Relaxed structures: LiBa4Ru3O12

One point defect at a time was put into LiBa4Ru3O12: O vacancy (next to 2 Ru); O vacancy (next to 1 Li and 1 Ru); O interstitial. The perfect cell has 40 atoms. Its lattice was held, and the atoms relaxed.

LiBa4Ru3O12 (Im-3m), spin-polarized, not the ground state, relaxed in PBEsol:
{"group": "Im-3m", "cell": {"a": 7.959}, "sites": [["Ba", "8c", 0.25, 0.25, 0.25], ["Li", "2a", 0, 0, 0], ["O", "12d", 0, 0.25, 0.5], ["O", "12e", 0, 0, 0.2639], ["Ru", "6b", 0, 0, 0.5]]}

LiBa4Ru3O12 (Im-3m), spin-polarized, not the ground state, relaxed in r2SCAN:
{"group": "Im-3m", "cell": {"a": 8.034}, "sites": [["Ba", "8c", 0.25, 0.25, 0.25], ["Li", "2a", 0, 0, 0], ["O", "12d", 0, 0.25, 0.5], ["O", "12e", 0, 0, 0.2662], ["Ru", "6b", 0, 0, 0.5]]}

A neutral O vacancy (next to 1 Li and 1 Ru) in LiBa4Ru3O12 (Im-3m), 40-atom cell, spin-polarized, not the ground state, relaxed in PBEsol (doubtful):
{"group": "P4mm", "cell": {"a": 7.959, "c": 7.959}, "sites": [["Ba", "4d", 0.2515, 0.2515, 0.7519], ["Ba", "4d", 0.2587, 0.2587, 0.2511], ["Li", "1a", 0, 0, 0.9821], ["Li", "1b", 0.5, 0.5, 0.5052], ["O", "1a", 0, 0, 0.7458], ["O", "1b", 0.5, 0.5, 0.2373], ["O", "1b", 0.5, 0.5, 0.7612], ["O", "2c", 0, 0.5, 0.2498], ["O", "2c", 0, 0.5, 0.7512], ["O", "4e", 0, 0.2462, 0.485], ["O", "4e", 0, 0.2599, 0.0084], ["O", "4f", 0.2372, 0.5, 0.5021], ["O", "4f", 0.2502, 0.5, 0.9986], ["Ru", "1a", 0, 0, 0.5153], ["Ru", "1b", 0.5, 0.5, 0.9972], ["Ru", "2c", 0, 0.5, 0.0014], ["Ru", "2c", 0, 0.5, 0.4993]]}
